Relaxed structures: RuNi2Cu3

In RuNi2Cu3, a fraction x of the Ru atoms was replaced by Co. Every composition used one cell of 12 atoms with 2 of these sites, and the atoms and the lattice relaxed.

RuNi2Cu3 (Pm), relaxed in PBEsol:
{"group": "Pm", "cell": {"a": 4.378, "b": 2.519, "c": 6.202, "beta": 90.11}, "sites": [["Cu", "1a", 0.6673, 0, 0.6694], ["Cu", "1a", 0.989, 0, 0.9981], ["Cu", "1b", 0.1654, 0.5, 0.6722], ["Ni", "1b", 0.4969, 0.5, 0.9998], ["Ni", "1b", 0.8399, 0.5, 0.3368], ["Ru", "1a", 0.3414, 0, 0.3237]]}

CoNi2Cu3 (Pm), spin-polarized, relaxed in PBEsol:
{"group": "Pm", "cell": {"a": 4.292, "b": 2.476, "c": 6.107, "beta": 90.09}, "sites": [["Co", "1a", 0.3387, 0, 0.6744], ["Cu", "1a", 0.6647, 0, 0.3326], ["Cu", "1a", 0.9962, 0, 0.9992], ["Cu", "1b", 0.1679, 0.5, 0.3351], ["Ni", "1b", 0.496, 0.5, 0.9936], ["Ni", "1b", 0.8365, 0.5, 0.6652]]}
